Relaxed structures: NbNi3

The outermost plane of Nb on both faces of a (001) film of NbNi3 was replaced by Sn, Sb or Ta. The film has 24 atoms in its cell. They relaxed, at the in-plane lattice that an earlier step gave it.

A (001) film of NbNi3, about 14 Å thick, relaxed in PBEsol:
24
Lattice="4.1957 0 0 0 5.0478 0 0 0 25.1224" pbc="T T F"
Ni 2.098 0 6.75
Nb 2.098 2.524 6.668
Ni 0 1.219 7.324
Ni 0 3.828 7.324
Ni 2.098 1.263 8.814
Ni 2.098 3.785 8.814
Ni 0 2.524 9.431
Nb 0 0 9.651
Nb 2.098 2.524 11.007
Ni 2.098 0 11.116
Ni 0 1.262 11.846
Ni 0 3.786 11.846
Ni 2.098 1.262 13.277
Ni 2.098 3.785 13.277
Ni 0 2.524 14.006
Nb 0 0 14.115
Nb 2.098 2.524 15.471
Ni 2.098 0 15.691
Ni 0 1.261 16.308
Ni 0 3.787 16.308
Ni 2.098 1.304 17.798
Ni 2.098 3.743 17.798
Ni 0 2.524 18.373
Nb 0 0 18.454

A (001) film of NbNi3, about 14 Å thick, relaxed in r2SCAN:
24
Lattice="4.1957 0 0 0 5.0478 0 0 0 25.1224" pbc="T T F"
Nb 2.098 2.524 6.625
Ni 2.098 0 6.709
Ni 0 1.215 7.289
Ni 0 3.833 7.289
Ni 2.098 1.264 8.782
Ni 2.098 3.784 8.782
Ni 0 2.524 9.395
Nb 0 0 9.64
Nb 2.098 2.524 10.987
Ni 2.098 0 11.108
Ni 0 1.26 11.848
Ni 0 3.788 11.848
Ni 2.098 1.264 13.275
Ni 2.098 3.784 13.275
Ni 0 2.524 14.014
Nb 0 0 14.136
Nb 2.098 2.524 15.482
Ni 2.098 0 15.727
Ni 0 1.26 16.341
Ni 0 3.787 16.341
Ni 2.098 1.309 17.834
Ni 2.098 3.739 17.834
Ni 0 2.524 18.414
Nb 0 0 18.498

A (001) film of NbNi3, about 14 Å thick, with Sn for the outermost Nb, relaxed in PBEsol:
24
Lattice="4.1957 0 0 0 5.0478 0 0 0 24.7815" pbc="T T F"
Sn 2.098 2.524 6.246
Ni 2.098 0 6.607
Ni 0 1.228 7.206
Ni 0 3.819 7.206
Ni 2.098 1.283 8.655
Ni 2.098 3.765 8.655
Ni 0 2.524 9.309
Nb 0 0 9.436
Nb 2.098 2.524 10.842
Ni 2.098 0 10.954
Ni 0 1.256 11.674
Ni 0 3.792 11.674
Ni 2.098 1.268 13.108
Ni 2.098 3.78 13.108
Ni 0 2.524 13.828
Nb 0 0 13.94
Nb 2.098 2.524 15.346
Ni 2.098 0 15.472
Ni 0 1.241 16.127
Ni 0 3.807 16.127
Ni 2.098 1.295 17.575
Ni 2.098 3.752 17.575
Ni 0 2.524 18.174
Sn 0 0 18.536

A (001) film of NbNi3, about 14 Å thick, with Sn for the outermost Nb, relaxed in r2SCAN:
24
Lattice="4.1957 0 0 0 5.0478 0 0 0 24.7815" pbc="T T F"
Sn 2.098 2.524 6.2
Ni 2.098 0 6.568
Ni 0 1.228 7.174
Ni 0 3.819 7.174
Ni 2.098 1.285 8.621
Ni 2.098 3.763 8.621
Ni 0 2.524 9.284
Nb 0 0 9.421
Nb 2.098 2.524 10.824
Ni 2.098 0 10.947
Ni 0 1.254 11.675
Ni 0 3.794 11.675
Ni 2.098 1.27 13.107
Ni 2.098 3.778 13.107
Ni 0 2.524 13.834
Nb 0 0 13.958
Nb 2.098 2.524 15.361
Ni 2.098 0 15.498
Ni 0 1.239 16.161
Ni 0 3.809 16.161
Ni 2.098 1.296 17.607
Ni 2.098 3.752 17.607
Ni 0 2.524 18.213
Sn 0 0 18.581

A (001) film of NbNi3, about 14 Å thick, with Sb for the outermost Nb, relaxed in PBEsol:
24
Lattice="4.1957 0 0 0 5.0478 0 0 0 24.7815" pbc="T T F"
Sb 2.098 2.524 6.317
Ni 2.098 0 6.59
Ni 0 1.233 7.204
Ni 0 3.815 7.204
Ni 2.098 1.281 8.656
Ni 2.098 3.766 8.656
Ni 0 2.524 9.32
Nb 0 0 9.448
Nb 2.098 2.524 10.849
Ni 2.098 0 10.944
Ni 0 1.256 11.674
Ni 0 3.791 11.674
Ni 2.098 1.268 13.107
Ni 2.098 3.78 13.107
Ni 0 2.524 13.837
Nb 0 0 13.932
Nb 2.098 2.524 15.334
Ni 2.098 0 15.462
Ni 0 1.242 16.126
Ni 0 3.805 16.126
Ni 2.098 1.291 17.577
Ni 2.098 3.757 17.577
Ni 0 2.524 18.192
Sb 0 0 18.465

A (001) film of NbNi3, about 14 Å thick, with Sb for the outermost Nb, relaxed in r2SCAN:
24
Lattice="4.1957 0 0 0 5.0478 0 0 0 24.7815" pbc="T T F"
Sb 2.098 2.524 6.27
Ni 2.098 0 6.552
Ni 0 1.233 7.173
Ni 0 3.815 7.173
Ni 2.098 1.283 8.623
Ni 2.098 3.765 8.623
Ni 0 2.524 9.295
Nb 0 0 9.435
Nb 2.098 2.524 10.832
Ni 2.098 0 10.936
Ni 0 1.255 11.675
Ni 0 3.793 11.675
Ni 2.098 1.269 13.106
Ni 2.098 3.778 13.106
Ni 0 2.524 13.846
Nb 0 0 13.949
Nb 2.098 2.524 15.347
Ni 2.098 0 15.487
Ni 0 1.241 16.158
Ni 0 3.807 16.158
Ni 2.098 1.291 17.608
Ni 2.098 3.757 17.608
Ni 0 2.524 18.229
Sb 0 0 18.511

A (001) film of NbNi3, about 14 Å thick, with Ta for the outermost Nb, relaxed in PBEsol:
24
Lattice="4.1957 0 0 0 5.0478 0 0 0 24.7815" pbc="T T F"
Ta 2.098 2.524 6.52
Ni 2.098 0 6.563
Ni 0 1.222 7.144
Ni 0 3.826 7.144
Ni 2.098 1.262 8.643
Ni 2.098 3.786 8.643
Ni 0 2.524 9.26
Nb 0 0 9.48
Nb 2.098 2.524 10.839
Ni 2.098 0 10.941
Ni 0 1.261 11.676
Ni 0 3.786 11.676
Ni 2.098 1.263 13.105
Ni 2.098 3.785 13.105
Ni 0 2.524 13.84
Nb 0 0 13.943
Nb 2.098 2.524 15.301
Ni 2.098 0 15.521
Ni 0 1.262 16.138
Ni 0 3.786 16.138
Ni 2.098 1.302 17.637
Ni 2.098 3.746 17.637
Ni 0 2.524 18.218
Ta 0 0 18.261

A (001) film of NbNi3, about 14 Å thick, with Ta for the outermost Nb, relaxed in r2SCAN:
24
Lattice="4.1957 0 0 0 5.0478 0 0 0 24.7815" pbc="T T F"
Ni 2.098 0 6.523
Ta 2.098 2.524 6.481
Ni 0 1.218 7.108
Ni 0 3.83 7.108
Ni 2.098 1.262 8.611
Ni 2.098 3.785 8.611
Ni 0 2.524 9.223
Nb 0 0 9.469
Nb 2.098 2.524 10.819
Ni 2.098 0 10.933
Ni 0 1.26 11.678
Ni 0 3.788 11.678
Ni 2.098 1.264 13.104
Ni 2.098 3.784 13.104
Ni 0 2.524 13.848
Nb 0 0 13.963
Nb 2.098 2.524 15.313
Ni 2.098 0 15.558
Ni 0 1.262 16.17
Ni 0 3.786 16.17
Ni 2.098 1.306 17.674
Ni 2.098 3.742 17.674
Ta 0 0 18.3
Ni 0 2.524 18.258
